Relaxed structures: NbPd6Zn

One point defect at a time was put into NbPd6Zn: Nb vacancy; Pd vacancy (next to 4 Nb and 8 Pd); Pd vacancy (next to 2 Nb, 8 Pd and 2 Zn). The perfect cell has 32 atoms. Its lattice was held, and the atoms relaxed.

NbPd6Zn (P4/mmm), relaxed in r2SCAN+rVV10:
{"group": "P4/mmm", "cell": {"a": 3.912, "c": 7.694}, "sites": [["Nb", "1a", 0, 0, 0], ["Pd", "1c", 0.5, 0.5, 0], ["Pd", "1d", 0.5, 0.5, 0.5], ["Pd", "4i", 0, 0.5, 0.2487], ["Zn", "1b", 0, 0, 0.5]]}

A neutral Nb vacancy in NbPd6Zn (P4/mmm), 32-atom cell, relaxed in r2SCAN:
{"group": "I4/mmm", "cell": {"a": 7.854, "c": 15.466}, "sites": [["Nb", "2b", 0, 0, 0.5], ["Nb", "4c", 0, 0.5, 0], ["Pd", "8f", 0.25, 0.25, 0.25], ["Pd", "8h", 0.2489, 0.2489, 0], ["Pd", "16n", 0, 0.2488, 0.3758], ["Pd", "16n", 0, 0.2524, 0.1249], ["Zn", "4d", 0, 0.5, 0.25], ["Zn", "4e", 0, 0, 0.2474]]}

A neutral Nb vacancy in NbPd6Zn (P4/mmm), 32-atom cell, relaxed in PBEsol:
{"group": "I4/mmm", "cell": {"a": 7.8, "c": 15.356}, "sites": [["Nb", "2b", 0, 0, 0.5], ["Nb", "4c", 0, 0.5, 0], ["Pd", "8f", 0.25, 0.25, 0.25], ["Pd", "8h", 0.2487, 0.2487, 0], ["Pd", "16n", 0, 0.2491, 0.3756], ["Pd", "16n", 0, 0.2515, 0.1248], ["Zn", "4d", 0, 0.5, 0.25], ["Zn", "4e", 0, 0, 0.2477]]}

A neutral Nb vacancy in NbPd6Zn (P4/mmm), 32-atom cell, relaxed in r2SCAN+rVV10:
{"group": "I4/mmm", "cell": {"a": 7.824, "c": 15.388}, "sites": [["Nb", "2b", 0, 0, 0.5], ["Nb", "4c", 0, 0.5, 0], ["Pd", "8f", 0.25, 0.25, 0.25], ["Pd", "8h", 0.2484, 0.2484, 0], ["Pd", "16n", 0, 0.2489, 0.3755], ["Pd", "16n", 0, 0.2517, 0.125], ["Zn", "4d", 0, 0.5, 0.25], ["Zn", "4e", 0, 0, 0.2477]]}

A neutral Pd vacancy (next to 4 Nb and 8 Pd) in NbPd6Zn (P4/mmm), 32-atom cell, relaxed in r2SCAN:
{"group": "I4/mmm", "cell": {"a": 7.854, "c": 15.466}, "sites": [["Nb", "8h", 0.2478, 0.2478, 0.5], ["Pd", "2a", 0, 0, 0], ["Pd", "4c", 0, 0.5, 0], ["Pd", "4d", 0, 0.5, 0.25], ["Pd", "4e", 0, 0, 0.2516], ["Pd", "16n", 0, 0.2447, 0.38], ["Pd", "16n", 0, 0.2507, 0.1241], ["Zn", "8f", 0.25, 0.25, 0.25]]}

A neutral Pd vacancy (next to 4 Nb and 8 Pd) in NbPd6Zn (P4/mmm), 32-atom cell, relaxed in PBEsol:
{"group": "I4/mmm", "cell": {"a": 7.8, "c": 15.356}, "sites": [["Nb", "8h", 0.2474, 0.2474, 0.5], ["Pd", "2a", 0, 0, 0], ["Pd", "4c", 0, 0.5, 0], ["Pd", "4d", 0, 0.5, 0.25], ["Pd", "4e", 0, 0, 0.2512], ["Pd", "16n", 0, 0.2449, 0.3793], ["Pd", "16n", 0, 0.2507, 0.1242], ["Zn", "8f", 0.25, 0.25, 0.25]]}

A neutral Pd vacancy (next to 4 Nb and 8 Pd) in NbPd6Zn (P4/mmm), 32-atom cell, relaxed in r2SCAN+rVV10:
{"group": "I4/mmm", "cell": {"a": 7.824, "c": 15.388}, "sites": [["Nb", "8h", 0.2474, 0.2474, 0.5], ["Pd", "2a", 0, 0, 0], ["Pd", "4c", 0, 0.5, 0], ["Pd", "4d", 0, 0.5, 0.25], ["Pd", "4e", 0, 0, 0.2513], ["Pd", "16n", 0, 0.2448, 0.3796], ["Pd", "16n", 0, 0.2508, 0.1243], ["Zn", "8f", 0.25, 0.25, 0.25]]}

A neutral Pd vacancy (next to 2 Nb, 8 Pd and 2 Zn) in NbPd6Zn (P4/mmm), 32-atom cell, relaxed in r2SCAN:
{"group": "Imm2", "cell": {"a": 7.854, "b": 7.854, "c": 15.466}, "sites": [["Nb", "4c", 0.2498, 0.5, 0.7501], ["Nb", "4c", 0.25, 0.5, 0.2504], ["Pd", "2a", 0, 0, 0.1246], ["Pd", "2a", 0, 0, 0.6255], ["Pd", "2a", 0, 0, 0.8752], ["Pd", "2b", 0, 0.5, 0.1289], ["Pd", "2b", 0, 0.5, 0.3723], ["Pd", "2b", 0, 0.5, 0.6274], ["Pd", "2b", 0, 0.5, 0.874], ["Pd", "4d", 0, 0.2377, 0.2521], ["Pd", "4d", 0, 0.2455, 0.4977], ["Pd", "4d", 0, 0.2477, 0.7505], ["Pd", "4d", 0, 0.2524, 0.9998], ["Pd", "8e", 0.247, 0.2434, 0.374], ["Pd", "8e", 0.2493, 0.2511, 0.126], ["Zn", "4c", 0.2452, 0, 0.4985], ["Zn", "4c", 0.2489, 0.5, 0.4998]]}

A neutral Pd vacancy (next to 2 Nb, 8 Pd and 2 Zn) in NbPd6Zn (P4/mmm), 32-atom cell, relaxed in PBEsol:
{"group": "Imm2", "cell": {"a": 7.8, "b": 7.8, "c": 15.356}, "sites": [["Nb", "4c", 0.2496, 0, 0.2504], ["Nb", "4c", 0.2498, 0.5, 0.2505], ["Pd", "2a", 0, 0, 0.1277], ["Pd", "2a", 0, 0, 0.3731], ["Pd", "2a", 0, 0, 0.6271], ["Pd", "2a", 0, 0, 0.8746], ["Pd", "2b", 0, 0.5, 0.1251], ["Pd", "2b", 0, 0.5, 0.6257], ["Pd", "2b", 0, 0.5, 0.8749], ["Pd", "4d", 0, 0.2486, 0.9998], ["Pd", "4d", 0, 0.2514, 0.7505], ["Pd", "4d", 0, 0.2547, 0.4978], ["Pd", "4d", 0, 0.2597, 0.2518], ["Pd", "8e", 0.2471, 0.2559, 0.3742], ["Pd", "8e", 0.2495, 0.249, 0.1258], ["Zn", "4c", 0.2451, 0.5, 0.4984], ["Zn", "4c", 0.2488, 0, 0.4998]]}

A neutral Pd vacancy (next to 2 Nb, 8 Pd and 2 Zn) in NbPd6Zn (P4/mmm), 32-atom cell, relaxed in r2SCAN+rVV10:
{"group": "Imm2", "cell": {"a": 7.824, "b": 7.824, "c": 15.388}, "sites": [["Nb", "4c", 0.2498, 0.5, 0.2503], ["Nb", "4c", 0.2499, 0, 0.2504], ["Pd", "2a", 0, 0, 0.1284], ["Pd", "2a", 0, 0, 0.3728], ["Pd", "2a", 0, 0, 0.627], ["Pd", "2a", 0, 0, 0.8744], ["Pd", "2b", 0, 0.5, 0.1242], ["Pd", "2b", 0, 0.5, 0.6256], ["Pd", "2b", 0, 0.5, 0.8755], ["Pd", "4d", 0, 0.2476, 0.9998], ["Pd", "4d", 0, 0.252, 0.7506], ["Pd", "4d", 0, 0.2554, 0.4976], ["Pd", "4d", 0, 0.2619, 0.252], ["Pd", "8e", 0.2469, 0.2566, 0.3743], ["Pd", "8e", 0.2494, 0.2489, 0.1257], ["Zn", "4c", 0.245, 0.5, 0.4985], ["Zn", "4c", 0.2486, 0, 0.4998]]}
